Relaxed structures from a DFT study of Sb on Pb's site in PbTiO3 (P4mm)

They can include metastable forms and reference structures, such as a clean host or a free molecule. Learned potentials proposed many of the starting structures, and made any amorphous part.

A periodic cell (O36Pb11SbTi12, charge +1), relaxed in r2SCAN:
60
Lattice="7.6846 -3.8423 4.4826 3.8423 7.6846 -4.4826 -3.8423 7.6846 4.4826" pbc="T T T"
Sb 3.843 7.684 -4.002
O 3.845 5.879 -2.9
Ti 5.817 5.721 -2.371
O 1.959 1.94 -0.564
O 1.93 5.761 -0.612
O 5.758 5.762 -0.616
O 1.93 9.611 -0.618
Pb 7.688 3.838 0.05
Pb -0.018 3.857 0.054
Pb 3.851 3.852 0.073
Pb -0.018 7.686 0.097
Pb 3.846 7.697 0.114
Pb 7.67 7.718 0.089
Pb -0.014 11.516 0.054
Pb 3.868 11.517 0.092
O 1.8 0 1.591
O -0.001 1.802 1.585
O 9.725 3.843 1.582
O 5.783 0.008 1.677
O 3.829 1.879 1.695
O 7.699 1.96 1.691
O 1.876 3.835 1.693
O 5.741 3.834 1.659
O 3.827 5.749 1.675
O 7.69 5.719 1.685
O -0.005 5.77 1.675
O 1.921 7.688 1.685
O 5.76 7.68 1.681
O 0.001 9.597 1.674
O 3.838 9.616 1.686
O 1.883 11.538 1.691
Ti 5.764 1.92 2.126
Ti 9.566 1.872 2.118
Ti 1.963 1.971 2.112
Ti 1.908 5.776 2.131
Ti 5.744 5.755 2.124
Ti 9.56 5.813 2.111
Ti 1.915 9.597 2.138
Ti 5.772 9.617 2.164
O 5.757 -1.886 3.916
O 1.916 1.915 3.867
O 5.769 1.915 3.882
O -1.882 5.743 3.919
O 1.918 5.781 3.89
O 5.758 5.763 3.88
O 1.919 9.602 3.897
O 5.745 9.581 3.913
Pb 0.015 7.673 4.536
Pb 3.848 3.849 4.613
Pb 3.834 7.654 4.558
O 5.795 -0.004 6.176
O 3.847 1.9 6.172
O 5.768 3.843 6.176
O 1.91 3.854 6.174
O 0 5.802 6.185
O 3.858 5.783 6.174
O 5.805 7.692 6.18
Ti 1.952 5.77 6.649
Ti 5.762 1.942 6.652
Ti 5.771 5.745 6.652

A periodic cell (O36Pb11SbTi12, charge +3), relaxed in r2SCAN:
60
Lattice="7.6846 -3.8423 4.4826 3.8423 7.6846 -4.4826 -3.8423 7.6846 4.4826" pbc="T T T"
Sb 3.844 7.647 -4.103
O 3.828 5.888 -2.914
Ti 5.793 5.722 -2.289
O 1.936 9.598 -0.571
O 1.916 5.791 -0.523
O 5.7 5.761 -0.536
Pb 7.75 3.828 0.064
Pb -0.041 3.863 0.107
Pb 0.02 7.706 0.074
Pb 7.673 7.693 0.077
Pb -0.054 11.487 0.146
Pb 3.809 11.475 0.127
Pb 3.885 3.89 0.159
Pb 3.847 7.723 0.175
O -0.014 1.761 1.549
O 9.784 3.833 1.549
O 1.729 -0.032 1.583
O 7.741 5.678 1.649
O 5.846 -0.04 1.709
O 3.797 1.826 1.724
O 7.753 1.988 1.667
O 1.846 3.811 1.734
O 5.729 3.826 1.677
O 3.84 5.747 1.724
O 1.944 7.715 1.728
O 1.833 11.55 1.72
O -0.058 5.814 1.785
O 5.844 7.737 1.753
O -0.052 9.556 1.822
O 3.885 9.694 1.79
Ti 5.799 1.898 2.098
Ti 1.87 5.801 2.144
Ti 5.783 5.787 2.109
Ti 5.882 9.73 2.053
Ti 1.925 1.935 2.152
Ti 9.59 1.858 2.207
Ti 9.588 5.81 2.158
Ti 1.89 9.598 2.213
O 6.225 -2.363 3.777
O 5.833 1.887 3.849
O -2.425 6.252 3.807
O -2.47 9.042 3.822
O 6.329 10.169 3.764
O 1.853 1.867 3.904
O 5.832 5.777 3.863
O 1.925 5.861 3.9
O 1.908 9.568 3.97
Pb 3.885 3.874 4.309
Pb 3.798 7.662 4.521
Pb 0.01 7.65 4.586
O 3.862 1.936 5.899
O 5.718 3.845 5.949
O 1.952 3.865 5.903
O 3.872 5.757 5.928
O 5.778 0.008 6.228
O -0.006 5.783 6.27
O 5.789 7.666 6.305
Ti 2.034 5.685 6.541
Ti 5.672 2.036 6.571
Ti 5.671 5.643 6.606

A periodic cell (O36Pb11SbTi12, charge +3), relaxed in r2SCAN:
60
Lattice="7.6846 -3.8423 4.4826 3.8423 7.6846 -4.4826 -3.8423 7.6846 4.4826" pbc="T T T"
Sb 3.836 7.688 -3.973
O 3.804 5.823 -2.896
Ti 5.822 5.686 -2.39
O 1.897 5.719 -0.588
O 5.781 5.718 -0.639
O 1.931 9.673 -0.614
O 1.912 1.91 -0.502
Pb 3.85 7.7 -0.082
Pb 3.82 11.488 0.044
Pb 3.836 3.838 0.057
Pb 7.648 3.825 0.078
Pb -0.039 3.853 0.089
Pb -0.077 7.654 0.127
Pb 7.674 7.721 0.058
Pb -0.036 11.496 0.07
O 3.824 5.75 1.469
O 1.925 7.686 1.473
O 5.713 7.668 1.523
O 3.838 9.591 1.499
O 1.759 -0.028 1.603
O 5.843 -0.009 1.65
O -0.02 1.789 1.601
O 9.691 3.815 1.61
O 3.846 1.818 1.672
O 7.669 1.903 1.691
O 5.714 3.828 1.708
O 1.92 3.854 1.714
O 0.005 5.81 1.723
O -0.01 9.583 1.745
O 1.933 11.49 1.712
O 7.629 5.734 1.762
Ti 1.958 5.829 2.032
Ti 9.553 1.869 2.148
Ti 1.967 1.973 2.087
Ti 5.663 5.818 2.065
Ti 9.506 5.823 2.114
Ti 1.973 9.524 2.054
Ti 5.695 9.524 2.116
Ti 5.729 1.941 2.174
Ti -1.914 9.555 2.235
O 1.937 1.921 3.84
O 2.25 6.098 3.788
O 5.384 6.088 3.819
O 2.241 9.261 3.809
O 5.733 1.904 3.927
O -1.912 5.702 3.947
O 5.366 9.202 3.86
O 5.71 -1.897 3.974
Pb 0.049 7.644 4.523
Pb 3.795 3.845 4.642
Pb 3.811 7.636 4.756
O 5.786 0.003 6.187
O 5.71 3.845 6.191
O 0.021 5.826 6.176
O 3.832 5.809 6.168
O 5.714 7.66 6.185
O 3.788 1.86 6.259
O 1.891 3.821 6.26
Ti 5.717 1.925 6.683
Ti 1.911 5.704 6.712

A periodic cell (O69Pb22SbTi23, charge +1), relaxed in r2SCAN:
115
Lattice="-11.5269 3.8423 0 0 -11.5269 4.4826 -3.8423 7.6846 8.9651" pbc="T T T"
Sb -11.522 3.848 0.483
O -1.805 0.006 1.572
O -11.525 2.037 1.573
O -9.714 3.845 1.577
O -3.84 -1.87 1.68
O -9.641 0.009 1.679
O -5.783 0.015 1.665
O -3.83 1.886 1.681
O -7.69 1.965 1.681
Ti -1.967 -1.963 2.097
Ti -9.615 -1.935 2.125
Ti -5.782 -1.904 2.124
Ti -9.56 1.878 2.104
Ti -5.76 1.927 2.13
Ti -1.961 1.975 2.104
O -1.919 -1.916 3.849
O -5.76 -5.767 3.887
O -1.908 -5.776 3.883
O -9.569 -5.734 3.915
O -9.613 -1.935 3.884
O -5.779 -1.917 3.881
O -9.608 1.923 3.856
O -5.763 1.922 3.884
O -1.915 1.921 3.856
O -9.603 5.76 3.862
Pb -7.664 -7.679 4.528
Pb -3.846 -7.664 4.545
Pb -11.52 -3.819 4.531
Pb -7.666 -3.826 4.559
Pb -3.841 -3.836 4.581
Pb -11.519 0.008 4.58
Pb -7.677 0.004 4.592
Pb -3.845 0.007 4.588
Pb -11.522 3.849 4.59
Pb -7.666 3.853 4.597
Pb -3.84 3.865 4.601
O -5.736 -7.691 6.146
O -11.521 -5.873 6.061
O -11.518 -1.908 6.149
O -1.878 -7.686 6.163
O -7.682 -5.805 6.168
O -3.823 -5.771 6.15
O -5.765 -3.852 6.152
O -9.635 -3.846 6.171
O -1.916 -3.833 6.15
O -7.689 -1.932 6.16
O -3.84 -1.923 6.153
O -9.6 0.009 6.164
O -5.764 0 6.162
O -11.522 1.926 6.158
O -7.683 1.926 6.168
O -3.839 1.923 6.164
O -13.446 3.846 6.155
O -9.601 3.846 6.161
O -5.76 3.845 6.171
O -11.523 5.765 6.159
O -7.681 5.767 6.166
O -13.442 7.689 6.168
Ti -5.737 -5.769 6.609
Ti -9.553 -5.714 6.593
Ti -1.905 -5.74 6.609
Ti -9.605 -1.901 6.619
Ti -5.76 -1.923 6.61
Ti -1.918 -1.914 6.616
Ti -9.604 1.928 6.624
Ti -5.761 1.924 6.619
Ti -13.444 5.769 6.617
Ti -9.601 5.769 6.612
Ti -5.755 5.774 6.646
O -5.744 -5.767 8.363
O -13.438 -1.906 8.364
O -9.605 -1.91 8.375
O -5.757 -1.927 8.366
O -13.445 1.924 8.371
O -9.6 1.938 8.383
O -5.758 1.933 8.379
O -5.795 5.739 8.399
O -13.446 5.773 8.376
O -9.6 5.778 8.373
O -13.411 9.582 8.396
Pb -7.704 3.829 9.037
Pb -3.843 3.824 9.008
Pb -11.519 7.672 9.028
Pb -7.699 7.69 9.008
Pb -11.531 -3.822 9.076
Pb -7.663 -3.834 9.075
Pb -3.838 -3.84 9.091
Pb -11.531 0.007 9.074
Pb -7.675 -0.009 9.07
Pb -3.841 -0.02 9.062
Pb -11.538 3.833 9.067
O -9.603 -3.84 10.644
O -11.523 -1.915 10.649
O -7.678 -1.92 10.65
O -9.594 0.009 10.65
O -5.764 -0.002 10.649
O -7.674 1.942 10.643
O -3.842 1.916 10.629
O -13.445 3.84 10.647
O -9.598 3.861 10.645
O -5.726 3.854 10.644
O -11.539 5.78 10.639
O -3.837 -5.767 10.664
O -5.768 -3.84 10.66
O -3.837 -1.909 10.661
O -13.434 0.005 10.662
O -11.522 1.932 10.652
Ti -13.447 -1.908 11.127
Ti -9.599 -1.917 11.091
Ti -5.75 -1.927 11.127
Ti -13.449 1.916 11.128
Ti -9.602 1.931 11.091
Ti -5.756 1.909 11.089
O -9.603 -1.919 12.853
O -5.787 -1.891 12.879

A periodic cell (O69Pb22SbTi23, charge +3), relaxed in r2SCAN:
115
Lattice="-11.5269 3.8423 0 0 -11.5269 4.4826 -3.8423 7.6846 8.9651" pbc="T T T"
Sb -11.516 3.853 0.494
O -1.812 -0.029 1.575
O -11.557 1.993 1.557
O -9.742 3.829 1.597
O -3.834 -1.908 1.711
O -9.622 -0.008 1.661
O -5.767 -0.017 1.656
O -7.694 1.942 1.704
O -3.825 1.867 1.695
Ti -9.623 -1.943 2.127
Ti -9.578 1.854 2.099
Ti -5.745 1.915 2.141
Ti -1.966 1.974 2.126
Ti -1.958 -1.952 2.168
Ti -5.792 -1.884 2.18
O -9.655 1.886 3.846
O -5.762 -5.771 3.943
O -1.898 -5.785 3.941
O -9.595 -5.741 3.943
O -9.626 -1.926 3.884
O -5.79 -1.898 3.935
O -1.902 -1.901 3.911
O -5.733 1.885 3.892
O -1.915 1.904 3.879
O -9.654 5.781 3.875
Pb -7.678 3.852 4.424
Pb -7.656 -7.679 4.57
Pb -3.837 -7.666 4.589
Pb -11.516 -3.806 4.567
Pb -7.673 -3.809 4.612
Pb -3.839 -3.818 4.639
Pb -11.503 0.029 4.648
Pb -7.695 -0.019 4.593
Pb -11.562 3.864 4.603
Pb -3.8 3.853 4.597
Pb -3.866 0.037 4.659
O -7.689 1.959 6.008
O -9.574 3.846 6.007
O -5.792 3.849 6.001
O -7.685 5.74 6.008
O -11.536 -5.893 6.066
O -5.737 -7.698 6.194
O -1.876 -7.689 6.222
O -7.695 -5.815 6.219
O -3.814 -5.762 6.194
O -9.649 -3.838 6.202
O -5.773 -3.841 6.187
O -1.91 -3.817 6.203
O -11.513 -1.892 6.192
O -7.701 -1.934 6.207
O -3.85 -1.906 6.205
O -9.58 0.042 6.25
O -13.471 3.858 6.211
O -13.417 7.683 6.208
O -5.8 0.035 6.255
O -11.499 1.963 6.264
O -3.87 1.965 6.254
O -11.501 5.735 6.257
O -3.864 5.726 6.277
O -9.584 7.661 6.258
Ti -5.726 -5.753 6.637
Ti -9.565 -5.698 6.61
Ti -9.55 1.995 6.58
Ti -5.828 1.987 6.566
Ti -9.548 5.704 6.567
Ti -5.825 5.701 6.58
Ti -1.896 -5.728 6.651
Ti -9.61 -1.88 6.679
Ti -5.767 -1.905 6.661
Ti -1.916 -1.902 6.668
Ti -13.446 5.764 6.679
O -9.289 2.254 8.338
O -6.083 2.259 8.326
O -6.133 5.399 8.334
O -9.289 5.456 8.33
O -5.718 -5.734 8.392
O -13.405 -1.865 8.413
O -9.622 -1.91 8.435
O -5.755 -1.935 8.418
O -13.489 1.944 8.428
O -13.446 5.773 8.436
O -13.375 9.534 8.441
Pb -3.876 3.809 9.002
Pb -7.695 7.673 9.011
Pb -3.857 -3.86 9.147
Pb -11.511 -3.846 9.13
Pb -7.675 -3.805 9.066
Pb -3.833 -0.074 9.106
Pb -11.569 -0.043 9.133
Pb -7.674 0.005 9.093
Pb -11.518 3.83 9.078
Pb -11.554 7.696 9.057
Pb -7.698 3.831 9.234
O -3.87 1.948 10.642
O -9.522 3.868 10.642
O -5.804 -3.874 10.75
O -11.517 -1.901 10.678
O -7.684 -1.909 10.676
O -3.856 -1.908 10.689
O -13.422 0 10.7
O -9.575 0.038 10.684
O -5.79 0.018 10.679
O -11.509 1.975 10.693
O -7.673 1.994 10.652
O -13.484 3.839 10.661
O -5.789 3.854 10.667
O -11.518 5.736 10.663
Ti -9.594 -1.929 11.128
Ti -5.771 -1.951 11.164
Ti -13.461 -1.931 11.17
Ti -13.461 1.915 11.156
Ti -9.623 1.913 11.151
Ti -5.739 1.893 11.152
O -9.609 -1.916 12.888
O -5.8 -1.894 12.912

A periodic cell (O69Pb22SbTi23, charge +3), relaxed in r2SCAN:
115
Lattice="-11.5269 3.8423 0 0 -11.5269 4.4826 -3.8423 7.6846 8.9651" pbc="T T T"
Sb -11.514 3.832 0.365
O -9.767 3.84 1.546
O -1.745 0.002 1.555
O -11.522 2.079 1.567
O -3.807 -1.833 1.705
O -9.656 0.045 1.696
O -5.814 0.015 1.677
O -3.793 1.849 1.686
O -7.723 2.006 1.667
Ti -5.772 -1.907 2.134
Ti -5.767 1.93 2.11
Ti -1.927 1.946 2.146
Ti -9.628 -1.952 2.158
Ti -1.941 -1.939 2.176
Ti -9.571 1.906 2.162
O -10.159 -6.319 3.776
O -5.71 -5.81 3.932
O -1.899 -5.757 3.915
O -9.612 -1.909 3.91
O -5.803 -1.933 3.893
O -1.896 -1.892 3.924
O -1.886 1.937 3.897
O -9.592 1.962 3.909
O -5.773 1.964 3.863
O -9.599 5.757 3.889
Pb -7.696 -7.702 4.516
Pb -11.513 -3.843 4.523
Pb -3.868 -7.632 4.571
Pb -7.627 -3.77 4.573
Pb -3.819 -3.828 4.606
Pb -11.498 0.023 4.606
Pb -3.843 0.03 4.637
Pb -7.672 0.054 4.607
Pb -3.853 3.815 4.572
Pb -11.5 3.892 4.643
Pb -7.642 3.902 4.677
O -11.516 -5.924 6.027
O -5.719 -7.704 6.095
O -1.839 -7.737 6.12
O -7.726 -5.855 6.114
O -9.645 -3.888 6.133
O -5.787 -3.86 6.15
O -7.696 -1.955 6.124
O -11.501 -1.921 6.128
O -3.82 -5.794 6.158
O -1.905 -3.838 6.193
O -3.846 -1.923 6.198
O -9.581 0.02 6.217
O -5.782 0.024 6.187
O -11.495 1.947 6.203
O -3.846 1.924 6.205
O -7.665 1.968 6.212
O -13.449 3.87 6.191
O -9.582 3.885 6.239
O -11.527 5.796 6.235
O -5.712 3.916 6.296
O -7.628 5.837 6.323
O -13.492 7.745 6.287
Ti -5.772 -5.785 6.571
Ti -1.879 -5.766 6.588
Ti -9.576 -5.736 6.622
Ti -9.605 -1.904 6.609
Ti -5.771 -1.891 6.613
Ti -13.416 1.953 6.624
Ti -5.646 5.892 6.576
Ti -9.585 1.952 6.667
Ti -5.758 1.968 6.685
Ti -13.445 5.796 6.673
Ti -9.586 5.787 6.699
O -5.806 -5.816 8.321
O -13.383 -1.966 8.339
O -5.202 6.33 8.283
O -13.947 10.109 8.28
O -9.601 -1.933 8.37
O -5.822 -1.885 8.365
O -5.768 1.923 8.444
O -13.401 1.972 8.381
O -9.566 1.972 8.436
O -13.448 5.753 8.436
O -9.651 5.815 8.463
Pb -3.838 -3.842 8.8
Pb -3.85 0.034 9.033
Pb -7.661 7.698 9.035
Pb -7.731 -3.83 9.066
Pb -11.47 -0.017 9.057
Pb -7.651 -0.034 9.134
Pb -11.573 3.799 9.134
Pb -7.748 3.767 9.11
Pb -3.828 3.845 9.063
Pb -11.498 7.615 9.076
Pb -11.547 -3.798 9.157
O -3.837 -5.716 10.404
O -5.717 -3.84 10.402
O -3.846 -1.951 10.407
O -13.476 -0.001 10.395
O -3.842 1.936 10.65
O -9.627 -3.823 10.699
O -9.559 -0.007 10.692
O -7.663 1.954 10.673
O -9.589 3.846 10.682
O -5.701 3.895 10.664
O -11.549 5.78 10.663
O -7.638 -1.973 10.761
O -11.563 -1.859 10.771
O -5.727 -0.038 10.764
O -11.565 1.879 10.788
O -13.492 3.79 10.778
Ti -5.673 -2.014 11.044
Ti -13.538 -1.82 11.046
Ti -13.564 1.804 11.033
Ti -9.623 1.903 11.138
Ti -5.746 1.903 11.124
Ti -9.593 -1.924 11.167
O -5.292 -2.399 12.761
O -9.593 -1.925 12.923

A periodic cell (O36Pb11SbTi12, charge +3), relaxed in r2SCAN:
60
Lattice="7.6846 -3.8423 4.4826 3.8423 7.6846 -4.4826 -3.8423 7.6846 4.4826" pbc="T T T"
Sb 3.506 7.707 -3.923
O 3.729 5.968 -2.872
Ti 5.797 5.775 -2.449
O 5.711 5.905 -0.695
O 1.859 1.987 -0.621
O 1.847 5.708 -0.52
O 1.868 9.723 -0.523
Pb -0.014 3.857 0.04
Pb 7.599 7.755 0.023
Pb 3.807 11.564 0.048
Pb 3.826 3.866 0.051
Pb 7.537 3.858 0.07
Pb -0.013 7.711 0.104
Pb 3.886 7.755 0.149
Pb -0.015 11.552 0.067
O 1.621 0.001 1.223
O -0.107 1.753 1.608
O 3.795 1.79 1.638
O 7.672 1.981 1.638
O 5.7 3.851 1.633
O 1.851 3.809 1.71
O 9.573 3.874 1.69
O -0.016 5.778 1.686
O 3.821 5.777 1.675
O 7.655 5.753 1.665
O 1.913 7.731 1.71
O -0.008 9.634 1.698
O 1.829 11.603 1.692
O 5.846 -0.054 1.754
O 5.774 7.771 1.758
O 3.889 9.712 1.779
Ti 1.926 1.941 1.999
Ti 5.74 1.886 2.082
Ti 1.905 5.804 2.109
Ti 5.729 5.809 2.126
Ti 1.934 9.629 2.139
Ti 5.887 9.759 2.104
Ti 9.485 1.846 2.212
Ti 9.474 5.887 2.208
O 6.337 -2.451 3.827
O 1.909 1.737 3.751
O 5.758 1.941 3.834
O 6.32 10.198 3.849
O -1.956 5.709 3.851
O 5.76 5.761 3.874
O 1.933 5.853 3.874
O 1.907 9.626 3.904
Pb 3.952 3.854 4.397
Pb -0.011 7.653 4.437
Pb 3.776 7.648 4.507
O 1.948 3.871 5.941
O 3.843 1.931 5.986
O 3.871 5.77 5.982
O 5.766 -0.006 6.146
O 5.745 3.854 6.138
O 0.003 5.838 6.202
O 5.753 7.728 6.167
Ti 5.763 1.954 6.588
Ti 2.085 5.683 6.551
Ti 5.784 5.759 6.601

A periodic cell (O69Pb22SbTi23, charge +3), relaxed in r2SCAN:
115
Lattice="-11.5269 3.8423 0 0 -11.5269 4.4826 -3.8423 7.6846 8.9651" pbc="T T T"
Sb -0.336 0.001 0.579
O -9.898 3.842 1.207
O -11.63 2.107 1.64
O -7.75 2.052 1.627
O -1.889 -3.822 1.745
O -3.854 -1.874 1.718
O -9.688 0.044 1.692
O -5.816 0.035 1.678
O -1.947 0.006 1.718
O -3.852 1.908 1.709
Ti -9.606 1.914 2.031
Ti -9.626 -1.941 2.124
Ti -5.813 -1.908 2.134
Ti -5.816 1.955 2.122
Ti -2.028 2.015 2.239
Ti -2.032 -2.014 2.253
O -9.672 -5.707 3.838
O -9.616 2.061 3.773
O -9.598 5.638 3.769
O -5.72 -5.81 3.896
O -1.893 -5.764 3.925
O -9.636 -1.98 3.883
O -5.826 -1.924 3.891
O -5.828 1.973 3.875
O -1.966 -1.962 3.999
O -1.965 1.968 3.984
Pb -7.708 -7.686 4.412
Pb -11.488 -3.802 4.523
Pb -7.67 -3.808 4.543
Pb -3.9 -7.613 4.577
Pb -3.857 -3.845 4.62
Pb -11.5 0.019 4.607
Pb -7.67 0.039 4.607
Pb -3.882 0.014 4.643
Pb -3.862 3.841 4.588
Pb -11.476 3.87 4.627
Pb -7.665 3.892 4.645
O -5.736 -7.693 6.088
O -11.62 -5.944 6.115
O -7.737 -5.9 6.103
O -7.709 -1.95 6.139
O -11.501 -1.908 6.147
O -13.452 7.69 6.132
O -1.874 -7.71 6.181
O -3.837 -5.79 6.164
O -9.669 -3.882 6.17
O -5.817 -3.875 6.177
O -1.912 -3.842 6.178
O -3.87 -1.937 6.206
O -9.585 0.025 6.2
O -5.803 0.008 6.185
O -11.491 1.943 6.191
O -3.869 1.925 6.199
O -7.674 1.962 6.197
O -13.467 3.854 6.189
O -9.581 3.873 6.221
O -11.501 5.775 6.207
O -7.606 5.829 6.318
O -5.711 3.918 6.352
Ti -9.593 -5.746 6.505
Ti -5.783 -5.79 6.595
Ti -1.885 -5.749 6.599
Ti -9.594 -1.897 6.631
Ti -5.784 -1.919 6.631
Ti -1.902 -1.902 6.599
Ti -13.444 5.784 6.598
Ti -5.617 5.871 6.61
Ti -9.578 1.944 6.675
Ti -5.771 1.956 6.682
Ti -9.564 5.781 6.686
O -5.808 -5.819 8.347
O -13.508 9.537 8.333
O -13.397 -1.912 8.354
O -9.564 -1.915 8.388
O -5.812 -1.905 8.387
O -13.412 1.931 8.359
O -5.778 1.895 8.44
O -9.535 1.966 8.439
O -13.473 5.831 8.37
O -9.61 5.825 8.449
O -5.195 6.317 8.36
Pb -3.728 -3.849 8.907
Pb -3.819 0.007 9.01
Pb -3.834 3.803 9.014
Pb -11.561 7.669 9.008
Pb -7.672 -3.858 9.06
Pb -11.504 -3.833 9.09
Pb -7.619 -0.07 9.133
Pb -11.488 -0.022 9.075
Pb -11.545 3.835 9.055
Pb -7.733 3.764 9.1
Pb -7.812 7.694 9.067
O -5.688 -3.85 10.445
O -3.81 -5.74 10.503
O -3.808 -1.936 10.482
O -13.42 0 10.616
O -3.849 1.917 10.632
O -13.457 3.85 10.605
O -11.56 5.788 10.645
O -9.592 -3.858 10.651
O -11.494 -1.93 10.664
O -9.557 -0.021 10.684
O -11.502 1.928 10.67
O -7.649 1.933 10.663
O -9.588 3.851 10.657
O -7.593 -2.002 10.766
O -5.716 -0.075 10.813
Ti -5.601 -2.037 11.069
Ti -13.427 -1.918 11.069
Ti -9.545 -1.945 11.114
Ti -13.432 1.91 11.06
Ti -9.589 1.905 11.097
Ti -5.737 1.874 11.135
O -5.182 -2.482 12.824
O -9.592 -1.962 12.875

A periodic cell (O36Pb11SbTi12, charge +3), relaxed in r2SCAN:
60
Lattice="7.6846 -3.8423 4.4826 3.8423 7.6846 -4.4826 -3.8423 7.6846 4.4826" pbc="T T T"
Sb 3.678 7.813 -4.036
O 3.776 5.953 -2.949
Ti 5.746 5.759 -2.346
O 5.646 5.811 -0.592
O 1.914 5.797 -0.529
O 1.866 9.679 -0.528
Pb -0.037 3.886 0.066
Pb 3.868 3.914 0.139
Pb 7.639 3.857 0.082
Pb 0.004 7.71 0.084
Pb 7.614 7.724 0.071
Pb 3.755 11.527 0.124
Pb 3.845 7.761 0.214
Pb -0.061 11.523 0.156
O 1.672 0.001 1.53
O -0.066 1.811 1.609
O 9.694 3.893 1.612
O 5.832 -0.04 1.716
O 3.778 1.824 1.715
O 7.724 1.998 1.652
O 1.845 3.805 1.726
O 5.704 3.852 1.666
O 7.677 5.724 1.682
O -0.026 5.785 1.669
O 3.817 5.764 1.729
O 1.916 7.727 1.748
O 1.784 11.568 1.737
O 5.795 7.758 1.799
O 3.87 9.715 1.845
O -0.089 9.56 1.875
Ti 5.765 1.899 2.076
Ti 1.877 5.799 2.141
Ti 5.89 9.778 2.093
Ti 1.927 1.942 2.156
Ti 9.56 1.855 2.205
Ti 5.746 5.815 2.155
Ti 9.508 5.846 2.201
Ti 1.87 9.613 2.23
O 6.188 -2.332 3.826
O 5.802 1.893 3.826
O -1.997 5.821 3.837
O -2.588 8.945 3.813
O 6.401 10.278 3.787
O 1.89 1.841 3.91
O 5.785 5.77 3.908
O 1.866 5.855 3.898
O 1.899 9.605 3.989
Pb 3.89 3.832 4.347
Pb -0.051 7.617 4.545
Pb 3.778 7.662 4.535
O 1.937 3.885 5.931
O 3.836 5.755 5.94
O 3.852 1.926 5.954
O 5.72 3.818 5.98
O 5.77 -0.009 6.146
O -0.029 5.806 6.267
O 5.75 7.671 6.33
Ti 5.741 1.935 6.576
Ti 5.634 5.594 6.608
Ti 2.002 5.704 6.559

A periodic cell (O69Pb22SbTi23, charge +3), relaxed in r2SCAN:
115
Lattice="-11.5269 3.8423 0 0 -11.5269 4.4826 -3.8423 7.6846 8.9651" pbc="T T T"
Sb -11.649 3.968 0.448
O -11.548 2.121 1.546
O -9.809 3.855 1.504
O -1.805 0.038 1.615
O -1.852 -3.788 1.72
O -3.811 -1.841 1.709
O -9.679 0.037 1.708
O -5.812 0.021 1.689
O -3.831 1.873 1.706
O -7.733 2.013 1.679
Ti -5.788 -1.905 2.133
Ti -9.599 1.913 2.122
Ti -5.791 1.938 2.135
Ti -9.633 -1.971 2.174
Ti -1.951 -1.947 2.189
Ti -1.988 1.985 2.191
O -5.698 -5.808 3.936
O -1.887 -5.763 3.919
O -9.625 -1.918 3.928
O -5.807 -1.938 3.892
O -1.894 -1.903 3.936
O -1.93 1.945 3.937
O -9.623 1.977 3.871
O -5.795 1.962 3.888
O -9.567 5.736 3.897
Pb -7.728 -7.746 4.499
Pb -11.528 -3.793 4.543
Pb -3.892 -7.618 4.569
Pb -7.619 -3.769 4.572
Pb -3.827 -3.83 4.608
Pb -11.489 0.032 4.611
Pb -3.854 0.019 4.648
Pb -7.67 0.061 4.616
Pb -3.855 3.809 4.587
Pb -11.478 3.866 4.651
Pb -7.621 3.905 4.708
O -5.729 -7.703 6.107
O -1.87 -7.715 6.138
O -11.553 -5.877 6.094
O -7.731 -5.862 6.123
O -9.641 -3.893 6.146
O -7.692 -1.954 6.123
O -11.5 -1.925 6.14
O -3.828 -5.783 6.16
O -5.796 -3.862 6.153
O -1.902 -3.836 6.196
O -3.846 -1.93 6.208
O -9.581 0.021 6.224
O -5.783 0.017 6.195
O -11.49 1.947 6.215
O -3.844 1.914 6.218
O -7.662 1.959 6.229
O -13.447 3.851 6.195
O -9.567 3.874 6.248
O -11.501 5.773 6.236
O -13.449 7.68 6.183
O -5.701 3.915 6.341
O -7.597 5.828 6.354
Ti -5.777 -5.79 6.576
Ti -1.885 -5.759 6.595
Ti -9.562 -5.738 6.63
Ti -9.591 -1.906 6.612
Ti -5.769 -1.895 6.627
Ti -13.417 1.94 6.637
Ti -5.59 5.907 6.612
Ti -9.578 1.949 6.69
Ti -5.751 1.964 6.704
Ti -13.428 5.762 6.654
Ti -9.562 5.778 6.717
O -5.798 -5.809 8.329
O -13.387 -1.959 8.343
O -5.088 6.42 8.299
O -13.521 9.681 8.298
O -9.571 -1.936 8.37
O -5.824 -1.89 8.377
O -13.405 1.948 8.396
O -13.445 5.77 8.423
O -5.767 1.897 8.461
O -9.56 1.97 8.458
O -9.622 5.8 8.48
Pb -3.806 -3.881 8.831
Pb -11.466 -0.031 9.05
Pb -3.833 0.025 9.049
Pb -3.799 3.854 9.048
Pb -11.497 -3.85 9.108
Pb -7.694 -3.852 9.075
Pb -7.64 -0.031 9.13
Pb -7.748 3.766 9.12
Pb -11.552 7.644 9.068
Pb -7.741 7.702 9.057
Pb -11.589 3.789 9.164
O -5.7 -3.842 10.429
O -3.845 -1.969 10.423
O -13.444 -0.034 10.438
O -3.807 -5.745 10.451
O -9.599 -3.845 10.692
O -11.501 -1.905 10.658
O -9.556 -0.013 10.694
O -7.658 1.948 10.683
O -3.841 1.927 10.654
O -9.593 3.84 10.688
O -11.561 5.768 10.685
O -7.619 -1.98 10.769
O -5.716 -0.05 10.777
O -11.574 1.874 10.823
O -13.5 3.772 10.795
Ti -13.434 -1.935 11.033
Ti -5.671 -2.003 11.065
Ti -9.571 -1.937 11.141
Ti -13.578 1.743 11.056
Ti -9.627 1.898 11.144
Ti -5.74 1.908 11.124
O -5.32 -2.361 12.812
O -14.094 1.257 12.75
O -9.621 -1.938 12.901
